Relaxed structures: FeCo5

Films of FeCo5 with (110) faces were cut to different thicknesses. Each has the bulk's composition, and bare surfaces. Indices refer to the conventional cell of the ordered crystal (P4/mmm). On the cubic axes of the simpler crystal in which Fe and Co aren't told apart, (110) is of the type {100}. The in-plane lattice was held at the bulk's, and all atoms relaxed.

FeCo5 (P4/mmm), spin-polarized, relaxed in PBEsol:
{"group": "P4/mmm", "cell": {"a": 2.455, "c": 10.506}, "sites": [["Co", "1d", 0.5, 0.5, 0.5], ["Co", "2g", 0, 0, 0.3342], ["Co", "2h", 0.5, 0.5, 0.1724], ["Fe", "1a", 0, 0, 0]]}

The (110) surface of FeCo5 (P4/mmm), 3.5 Å film, spin-polarized, relaxed in PBEsol:
12
Lattice="10.5055 0 0 0 3.472 0 0 0 14.7361" pbc="T T F"
Fe 0 1.736 6.415
Co 1.696 0 6.591
Co 5.253 0 6.613
Co 8.81 0 6.591
Co 3.465 1.736 6.598
Co 7.04 1.736 6.598
Co 3.465 0 8.138
Co 7.04 0 8.138
Co 1.696 1.736 8.146
Co 5.253 1.736 8.123
Co 8.81 1.736 8.146
Fe 0 0 8.321

The (110) surface of FeCo5 (P4/mmm), 5.2 Å film, spin-polarized, relaxed in PBEsol:
18
Lattice="10.5055 0 0 0 3.472 0 0 0 16.4723" pbc="T T F"
Co 1.777 0 6.535
Co 8.729 0 6.535
Fe 0 1.736 6.48
Co 5.253 0 6.551
Co 3.507 1.736 6.552
Co 6.999 1.736 6.552
Fe 0 0 8.236
Co 3.509 0 8.236
Co 6.996 0 8.236
Co 1.791 1.736 8.236
Co 5.253 1.736 8.236
Co 8.714 1.736 8.236
Co 1.777 0 9.937
Co 5.253 0 9.922
Co 8.729 0 9.937
Co 3.507 1.736 9.92
Co 6.999 1.736 9.92
Fe 0 1.736 9.992

The (110) surface of FeCo5 (P4/mmm), 6.9 Å film, spin-polarized, relaxed in PBEsol:
24
Lattice="10.5055 0 0 0 3.472 0 0 0 18.2084" pbc="T T F"
Fe 0 1.736 6.459
Co 1.77 0 6.552
Co 5.253 0 6.569
Co 8.735 0 6.552
Co 3.509 1.736 6.562
Co 6.996 1.736 6.562
Fe 0 0 8.235
Co 3.505 0 8.225
Co 7 0 8.225
Co 1.794 1.736 8.227
Co 5.253 1.736 8.223
Co 8.711 1.736 8.227
Co 1.794 0 9.982
Co 5.253 0 9.985
Co 8.711 0 9.982
Fe 0 1.736 9.974
Co 3.505 1.736 9.984
Co 7 1.736 9.984
Co 3.509 0 11.647
Co 6.996 0 11.647
Co 5.253 1.736 11.639
Fe 0 0 11.749
Co 1.77 1.736 11.656
Co 8.735 1.736 11.656
